Relaxed structures: TaNbC2

Films of TaNbC2 with (11-20) faces were cut to different thicknesses. Each has the bulk's composition, and bare surfaces. The in-plane lattice was held at the bulk's, and all atoms relaxed.

The (11-20) surface of TaNbC2 (P-6m2), 3.7 Å film, relaxed in PBEsol (VASP):
8
Lattice="4.3962 0 0 0 6.3762 0 0 0 14.8451" pbc="T T F"
C 0.253 5.438 5.976
Ta 2.451 5.536 6.237
C 2.451 0.916 7.188
Nb 0.253 0.863 7.279
Nb 0.253 4.052 7.566
C 2.451 4.104 7.657
Ta 2.451 2.347 8.608
C 0.253 2.25 8.869

The (11-20) surface of TaNbC2 (P-6m2), 5.5 Å film, relaxed in PBEsol (VASP):
12
Lattice="4.3962 0 0 0 6.3762 0 0 0 16.6902" pbc="T T F"
C 0.253 5.189 6.291
Ta 2.451 5.356 6.507
C 2.451 1.001 6.667
Nb 0.253 0.838 6.891
Ta 2.451 2.251 8.345
C 0.253 2.359 8.345
Nb 0.253 4.446 8.345
C 2.451 4.435 8.345
Nb 0.253 0.838 9.799
C 2.451 1.001 10.023
Ta 2.451 5.356 10.183
C 0.253 5.189 10.399

The (11-20) surface of TaNbC2 (P-6m2), 7.4 Å film, relaxed in PBEsol (VASP):
16
Lattice="4.3962 0 0 0 6.3762 0 0 0 18.5353" pbc="T T F"
C 0.253 5.141 6.279
Ta 2.451 5.301 6.5
C 2.451 0.925 6.731
Nb 0.253 0.819 6.838
C 0.253 2.28 8.319
Nb 0.253 4.38 8.33
Ta 2.451 2.252 8.352
C 2.451 4.406 8.358
Nb 0.253 1.192 10.205
C 2.451 1.217 10.178
Ta 2.451 5.44 10.183
C 0.253 5.468 10.216
Nb 0.253 4.007 11.697
C 2.451 4.113 11.804
Ta 2.451 2.113 12.035
C 0.253 1.953 12.256
